Relaxed structures: CoNiSi2

Biaxial strain was applied to CoNiSi2 in the (001) plane. Positive strain is tensile. Indices refer to the conventional cell of the ordered crystal (Pmc21). The atoms and the rest of the lattice relaxed, so that the only stress is the imposed one.

CoNiSi2 (Pmc21), -0.8% biaxial strain in the (001) plane, relaxed in PBEsol (VASP):
{"group": "Pmc2_1", "cell": {"a": 3.082, "b": 5.704, "c": 5.231}, "sites": [["Co", "2a", 0, 0.0587, 0.5072], ["Ni", "2b", 0.5, 0.442, 0.4953], ["Si", "2a", 0, 0.3144, 0.1827], ["Si", "2b", 0.5, 0.1717, 0.8148]]}

CoNiSi2 (Pmc21), -1.6% biaxial strain in the (001) plane, relaxed in PBEsol (VASP):
{"group": "Pmc2_1", "cell": {"a": 3.057, "b": 5.658, "c": 5.273}, "sites": [["Co", "2a", 0, 0.0599, 0.5074], ["Ni", "2b", 0.5, 0.4413, 0.495], ["Si", "2a", 0, 0.3141, 0.1827], ["Si", "2b", 0.5, 0.1725, 0.8149]]}

CoNiSi2 (Pmc21), -2.4% biaxial strain in the (001) plane, relaxed in PBEsol (VASP):
{"group": "Pmc2_1", "cell": {"a": 3.032, "b": 5.612, "c": 5.315}, "sites": [["Co", "2a", 0, 0.0611, 0.5077], ["Ni", "2b", 0.5, 0.4407, 0.4946], ["Si", "2a", 0, 0.3138, 0.1827], ["Si", "2b", 0.5, 0.1734, 0.815]]}

CoNiSi2 (Pmc21), -2.4% biaxial strain in the (001) plane, other dimensions held, relaxed in PBEsol (VASP):
{"group": "Pmc2_1", "cell": {"a": 3.032, "b": 5.612, "c": 5.191}, "sites": [["Co", "2a", 0, 0.0604, 0.5083], ["Ni", "2b", 0.5, 0.4408, 0.4941], ["Si", "2a", 0, 0.3146, 0.1818], ["Si", "2b", 0.5, 0.1724, 0.8159]]}
